Relaxed structures: Ru2Ir9Ni

One point defect at a time was put into Ru2Ir9Ni: Ni vacancy; Ni-on-Ru antisite. The perfect cell has 48 atoms. Its lattice was held, and the atoms relaxed.

Ru2Ir9Ni (P4/mmm), relaxed in r2SCAN:
{"group": "P4/mmm", "cell": {"a": 3.807, "c": 11.449}, "sites": [["Ir", "1c", 0.5, 0.5, 0], ["Ir", "2e", 0, 0.5, 0.5], ["Ir", "2h", 0.5, 0.5, 0.3342], ["Ir", "4i", 0, 0.5, 0.1661], ["Ni", "1a", 0, 0, 0], ["Ru", "2g", 0, 0, 0.3273]]}

Ru2Ir9Ni (P4/mmm), relaxed in PBEsol:
{"group": "P4/mmm", "cell": {"a": 3.793, "c": 11.4}, "sites": [["Ir", "1c", 0.5, 0.5, 0], ["Ir", "2e", 0, 0.5, 0.5], ["Ir", "2h", 0.5, 0.5, 0.334], ["Ir", "4i", 0, 0.5, 0.166], ["Ni", "1a", 0, 0, 0], ["Ru", "2g", 0, 0, 0.3277]]}

A neutral Ni vacancy in Ru2Ir9Ni (P4/mmm), 48-atom cell, relaxed in r2SCAN:
{"group": "I4/mmm", "cell": {"a": 7.614, "c": 22.897}, "sites": [["Ir", "8h", 0.2479, 0.2479, 0.5], ["Ir", "16m", 0.2498, 0.2498, 0.167], ["Ir", "16n", 0, 0.248, 0.0818], ["Ir", "16n", 0, 0.2502, 0.4168], ["Ir", "16n", 0, 0.2504, 0.2496], ["Ni", "2b", 0, 0, 0.5], ["Ni", "4c", 0, 0.5, 0], ["Ru", "4e", 0, 0, 0.1625], ["Ru", "4e", 0, 0, 0.3365], ["Ru", "8g", 0, 0.5, 0.1634]]}

A neutral Ni vacancy in Ru2Ir9Ni (P4/mmm), 48-atom cell, relaxed in PBEsol:
{"group": "I4/mmm", "cell": {"a": 7.586, "c": 22.801}, "sites": [["Ir", "8h", 0.2481, 0.2481, 0.5], ["Ir", "16m", 0.2498, 0.2498, 0.1669], ["Ir", "16n", 0, 0.2481, 0.0818], ["Ir", "16n", 0, 0.2502, 0.4168], ["Ir", "16n", 0, 0.2504, 0.2497], ["Ni", "2b", 0, 0, 0.5], ["Ni", "4c", 0, 0.5, 0], ["Ru", "4e", 0, 0, 0.1628], ["Ru", "4e", 0, 0, 0.3363], ["Ru", "8g", 0, 0.5, 0.1636]]}

A neutral Ni-on-Ru antisite in Ru2Ir9Ni (P4/mmm), 48-atom cell, relaxed in r2SCAN:
{"group": "I4mm", "cell": {"a": 7.614, "c": 22.897}, "sites": [["Ir", "8c", 0.2498, 0.2498, 0.4999], ["Ir", "8c", 0.2499, 0.2499, 0.667], ["Ir", "8c", 0.25, 0.25, 0.333], ["Ir", "8d", 0, 0.2496, 0.0834], ["Ir", "8d", 0, 0.2499, 0.7501], ["Ir", "8d", 0, 0.25, 0.4167], ["Ir", "8d", 0, 0.2502, 0.583], ["Ir", "8d", 0, 0.2502, 0.2498], ["Ir", "8d", 0, 0.2505, 0.9171], ["Ni", "2a", 0, 0, 0.0006], ["Ni", "2a", 0, 0, 0.1645], ["Ni", "2a", 0, 0, 0.5003], ["Ni", "4b", 0, 0.5, 0.0009], ["Ru", "2a", 0, 0, 0.3359], ["Ru", "2a", 0, 0, 0.6635], ["Ru", "2a", 0, 0, 0.8366], ["Ru", "4b", 0, 0.5, 0.1633], ["Ru", "4b", 0, 0.5, 0.3348]]}

A neutral Ni-on-Ru antisite in Ru2Ir9Ni (P4/mmm), 48-atom cell, relaxed in PBEsol:
{"group": "I4mm", "cell": {"a": 7.586, "c": 22.801}, "sites": [["Ir", "8c", 0.2498, 0.2498, 0.5], ["Ir", "8c", 0.25, 0.25, 0.6669], ["Ir", "8c", 0.25, 0.25, 0.3331], ["Ir", "8d", 0, 0.2495, 0.0834], ["Ir", "8d", 0, 0.2498, 0.7501], ["Ir", "8d", 0, 0.25, 0.4168], ["Ir", "8d", 0, 0.2502, 0.583], ["Ir", "8d", 0, 0.2502, 0.2499], ["Ir", "8d", 0, 0.2504, 0.9171], ["Ni", "2a", 0, 0, 0.0005], ["Ni", "2a", 0, 0, 0.1645], ["Ni", "2a", 0, 0, 0.5002], ["Ni", "4b", 0, 0.5, 0.0009], ["Ru", "2a", 0, 0, 0.3357], ["Ru", "2a", 0, 0, 0.6637], ["Ru", "2a", 0, 0, 0.8364], ["Ru", "4b", 0, 0.5, 0.1636], ["Ru", "4b", 0, 0.5, 0.3348]]}
